Relaxed structures: MoGeO2

Films of MoGeO2 with (11-20) faces were cut to different thicknesses. Each has the bulk's composition, and bare surfaces. Indices refer to the conventional cell of the ordered crystal (R-3m). The in-plane lattice was held at the bulk's, and all atoms relaxed.

MoGeO2 (R-3m), relaxed in r2SCAN+rVV10:
{"group": "R-3m", "cell": {"a": 2.791, "c": 20.691}, "sites": [["Ge", "3a", 0, 0, 0], ["Mo", "3b", 0, 0, 0.5], ["O", "6c", 0, 0, 0.1015]]}

The (11-20) surface of MoGeO2 (R-3m), 4.2 Å film, relaxed in r2SCAN:
12
Lattice="7.1089 -0.0105 0 -1.0973 4.7272 0 0 0 15.7874" pbc="T T F"
Ge -0.549 2.364 6.417
O 4.358 1.804 6.466
O 1.654 2.913 6.466
Mo 3.554 -0.005 6.722
Ge 0 0 7.894
O 2.01 0.469 7.894
Mo 3.006 2.358 7.894
O 4.001 4.247 7.894
Mo 3.554 -0.005 9.065
O 4.358 1.804 9.322
O 1.654 2.913 9.322
Ge -0.549 2.364 9.37

The (11-20) surface of MoGeO2 (R-3m), 4.2 Å film, relaxed in PBEsol:
12
Lattice="7.1181 -0.0013 0 -1.0927 4.7073 0 0 0 15.7874" pbc="T T F"
Ge -0.546 2.354 6.435
O 4.365 1.795 6.464
O 1.661 2.911 6.464
Mo 3.559 -0.001 6.717
Ge 0 0 7.894
O 2.027 0.473 7.894
Mo 3.013 2.353 7.894
O 3.998 4.233 7.894
Mo 3.559 -0.001 9.071
O 4.365 1.795 9.323
O 1.661 2.911 9.323
Ge -0.546 2.354 9.352

The (11-20) surface of MoGeO2 (R-3m), 4.2 Å film, relaxed in r2SCAN+rVV10:
12
Lattice="7.0833 -0.0097 0 -1.0929 4.7082 0 0 0 15.7874" pbc="T T F"
Ge -0.546 2.354 6.417
O 4.347 1.802 6.467
O 1.643 2.896 6.467
Mo 3.542 -0.005 6.72
Ge 0 0 7.894
O 1.999 0.465 7.894
Mo 2.995 2.349 7.894
O 3.991 4.233 7.894
Mo 3.542 -0.005 9.067
O 4.347 1.802 9.321
O 1.643 2.896 9.321
Ge -0.546 2.354 9.371

The (11-20) surface of MoGeO2 (R-3m), 5.6 Å film, relaxed in r2SCAN:
16
Lattice="7.1089 -0.0105 0 -1.0973 4.7272 0 0 0 17.1811" pbc="T T F"
O 4.386 1.753 6.472
Ge -0.549 2.364 6.505
O 1.625 2.963 6.472
Mo 3.554 -0.005 6.849
Mo 3.006 2.358 7.832
Ge 0 0 7.857
O 1.99 0.524 7.917
O 4.022 4.193 7.917
Mo 3.554 -0.005 9.349
O 4.571 1.829 9.264
Ge -0.549 2.364 9.324
O 1.441 2.888 9.264
Mo 3.006 2.358 10.332
Ge 0 0 10.676
O 2.174 0.6 10.709
O 3.838 4.117 10.709

The (11-20) surface of MoGeO2 (R-3m), 5.6 Å film, relaxed in PBEsol:
16
Lattice="7.1181 -0.0013 0 -1.0927 4.7073 0 0 0 17.1811" pbc="T T F"
O 4.394 1.75 6.47
Ge -0.546 2.354 6.514
O 1.631 2.956 6.47
Mo 3.559 -0.001 6.846
Mo 3.013 2.353 7.833
Ge 0 0 7.863
O 2.009 0.526 7.928
O 4.016 4.18 7.928
Mo 3.559 -0.001 9.348
O 4.562 1.827 9.253
Ge -0.546 2.354 9.318
O 1.463 2.879 9.253
Mo 3.013 2.353 10.335
Ge 0 0 10.667
O 2.178 0.602 10.711
O 3.848 4.104 10.711

The (11-20) surface of MoGeO2 (R-3m), 5.6 Å film, relaxed in r2SCAN+rVV10:
16
Lattice="7.0833 -0.0097 0 -1.0929 4.7082 0 0 0 17.1811" pbc="T T F"
O 4.377 1.755 6.471
Ge -0.546 2.354 6.507
O 1.614 2.943 6.471
Mo 3.542 -0.005 6.845
Mo 2.995 2.349 7.832
Ge 0 0 7.851
O 1.979 0.518 7.921
O 4.011 4.18 7.921
Mo 3.542 -0.005 9.349
O 4.557 1.826 9.26
Ge -0.546 2.354 9.33
O 1.433 2.872 9.26
Mo 2.995 2.349 10.336
Ge 0 0 10.675
O 2.16 0.589 10.71
O 3.83 4.109 10.71

The (11-20) surface of MoGeO2 (R-3m), 8.4 Å film, relaxed in r2SCAN:
24
Lattice="7.1089 -0.0105 0 -1.0973 4.7272 0 0 0 19.9685" pbc="T T F"
O 4.408 1.796 6.358
O 1.604 2.921 6.358
Ge -0.549 2.364 6.501
Mo 3.554 -0.005 6.73
Ge 0 0 7.596
Mo 3.006 2.358 7.606
O 2.03 0.506 7.878
O 3.982 4.211 7.878
O 4.377 1.924 9.204
O 1.634 2.793 9.204
Mo 3.554 -0.005 9.288
Ge -0.549 2.364 9.312
Ge 0 0 10.657
Mo 3.006 2.358 10.68
O 2.183 0.429 10.765
O 3.829 4.288 10.765
O 4.53 1.847 12.09
O 1.481 2.87 12.09
Mo 3.554 -0.005 12.362
Ge -0.549 2.364 12.373
Mo 3.006 2.358 13.239
Ge 0 0 13.467
O 2.152 0.557 13.61
O 3.859 4.16 13.61

The (11-20) surface of MoGeO2 (R-3m), 8.4 Å film, relaxed in PBEsol:
24
Lattice="7.1181 -0.0013 0 -1.0927 4.7073 0 0 0 19.9685" pbc="T T F"
O 4.407 1.788 6.38
O 1.619 2.918 6.38
Ge -0.546 2.354 6.564
Mo 3.559 -0.001 6.756
Ge 0 0 7.673
Mo 3.013 2.353 7.676
O 2.045 0.504 7.907
O 3.981 4.202 7.907
O 4.421 1.905 9.222
O 1.605 2.801 9.222
Mo 3.559 -0.001 9.307
Ge -0.546 2.354 9.337
Ge 0 0 10.632
O 2.151 0.448 10.747
Mo 3.013 2.353 10.661
O 3.874 4.258 10.747
O 4.527 1.848 12.061
O 1.498 2.858 12.061
Mo 3.559 -0.001 12.292
Ge -0.546 2.354 12.296
Mo 3.013 2.353 13.213
Ge 0 0 13.404
O 2.165 0.564 13.588
O 3.86 4.142 13.588

The (11-20) surface of MoGeO2 (R-3m), 8.4 Å film, relaxed in r2SCAN+rVV10:
24
Lattice="7.0833 -0.0097 0 -1.0929 4.7082 0 0 0 19.9685" pbc="T T F"
O 4.396 1.794 6.367
O 1.594 2.904 6.367
Ge -0.546 2.354 6.529
Mo 3.542 -0.005 6.737
Ge 0 0 7.62
Mo 2.995 2.349 7.632
O 2.016 0.498 7.891
O 3.974 4.2 7.891
O 4.382 1.916 9.211
O 1.608 2.783 9.211
Mo 3.542 -0.005 9.292
Ge -0.546 2.354 9.328
Ge 0 0 10.64
Mo 2.995 2.349 10.676
O 2.154 0.429 10.758
O 3.836 4.27 10.758
O 4.521 1.846 12.077
O 1.47 2.853 12.077
Mo 3.542 -0.005 12.336
Ge -0.546 2.354 12.349
Mo 2.995 2.349 13.232
Ge 0 0 13.439
O 2.141 0.55 13.602
O 3.849 4.148 13.602
